Relaxed structures: ZrInSn2

Films of ZrInSn2 with (110) faces were cut to different thicknesses. Each has the bulk's composition, and bare surfaces. The in-plane lattice was held at the bulk's, and all atoms relaxed.

ZrInSn2 (P4/mmm), relaxed in r2SCAN (VASP):
{"group": "P4/mmm", "cell": {"a": 3.917, "c": 6.197}, "sites": [["In", "1b", 0, 0, 0.5], ["Sn", "2h", 0.5, 0.5, 0.2392], ["Zr", "1a", 0, 0, 0]]}

ZrInSn2 (P4/mmm), relaxed in PBEsol (GPAW):
{"group": "P4/mmm", "cell": {"a": 3.85, "c": 6.168}, "sites": [["In", "1b", 0, 0, 0.5], ["Sn", "2h", 0.5, 0.5, 0.2404], ["Zr", "1a", 0, 0, 0]]}

The (110) surface of ZrInSn2 (P4/mmm), 5.5 Å film, relaxed in r2SCAN (VASP):
8
Lattice="6.196 0 0 0 5.5413 0 0 0 15.7293" pbc="T T F"
Sn 1.442 0 6.258
Sn 4.754 0 6.258
In 3.098 2.771 6.493
Zr 0 2.771 6.717
Zr 0 0 9.012
In 3.098 0 9.237
Sn 1.442 2.771 9.471
Sn 4.754 2.771 9.471

The (110) surface of ZrInSn2 (P4/mmm), 5.5 Å film, relaxed in PBEsol (GPAW):
8
Lattice="6.1681 0 0 0 5.4451 0 0 0 15.7293" pbc="T T F"
Sn 1.441 0 6.272
Sn 4.727 0 6.272
In 3.084 2.723 6.55
Zr 0 2.723 6.739
Zr 0 0 8.99
In 3.084 0 9.18
Sn 1.441 2.723 9.458
Sn 4.727 2.723 9.458

The (110) surface of ZrInSn2 (P4/mmm), 8.2 Å film, relaxed in r2SCAN (VASP):
12
Lattice="6.196 0 0 0 5.5413 0 0 0 18.4586" pbc="T T F"
Sn 1.42 0 6.313
Sn 4.776 0 6.313
In 3.098 2.771 6.281
Zr 0 2.771 6.679
Zr 0 0 9.229
In 3.098 0 9.229
Sn 1.532 2.771 9.229
Sn 4.664 2.771 9.229
Zr 0 2.771 11.779
Sn 1.42 0 12.145
Sn 4.776 0 12.145
In 3.098 2.771 12.177

The (110) surface of ZrInSn2 (P4/mmm), 8.2 Å film, relaxed in PBEsol (GPAW):
12
Lattice="6.1681 0 0 0 5.4451 0 0 0 18.4586" pbc="T T F"
In 3.084 2.723 6.345
Sn 1.422 0 6.37
Sn 4.746 0 6.37
Zr 0 2.723 6.705
Zr 0 0 9.229
In 3.084 0 9.229
Sn 1.52 2.723 9.229
Sn 4.648 2.723 9.229
Zr 0 2.723 11.753
Sn 1.422 0 12.089
Sn 4.746 0 12.089
In 3.084 2.723 12.113

The (110) surface of ZrInSn2 (P4/mmm), 10.9 Å film, relaxed in r2SCAN (VASP):
16
Lattice="6.196 0 0 0 5.5413 0 0 0 21.1879" pbc="T T F"
Sn 1.426 0 6.231
Sn 4.77 0 6.231
In 3.098 2.771 6.318
Zr 0 2.771 6.774
In 3.098 0 8.936
Zr 0 0 9.152
Sn 1.526 2.771 9.347
Sn 4.67 2.771 9.347
Sn 1.526 0 11.841
Sn 4.67 0 11.841
Zr 0 2.771 12.036
In 3.098 2.771 12.252
Zr 0 0 14.414
In 3.098 0 14.87
Sn 1.426 2.771 14.957
Sn 4.77 2.771 14.957

The (110) surface of ZrInSn2 (P4/mmm), 10.9 Å film, relaxed in PBEsol (GPAW):
16
Lattice="6.1681 0 0 0 5.4451 0 0 0 21.1879" pbc="T T F"
Sn 1.43 0 6.283
Sn 4.738 0 6.283
In 3.084 2.723 6.417
Zr 0 2.723 6.833
In 3.084 0 8.949
Zr 0 0 9.157
Sn 1.524 2.723 9.376
Sn 4.644 2.723 9.376
Sn 1.524 0 11.812
Sn 4.644 0 11.812
Zr 0 2.723 12.031
In 3.084 2.723 12.239
Zr 0 0 14.355
In 3.084 0 14.771
Sn 1.43 2.723 14.905
Sn 4.738 2.723 14.905
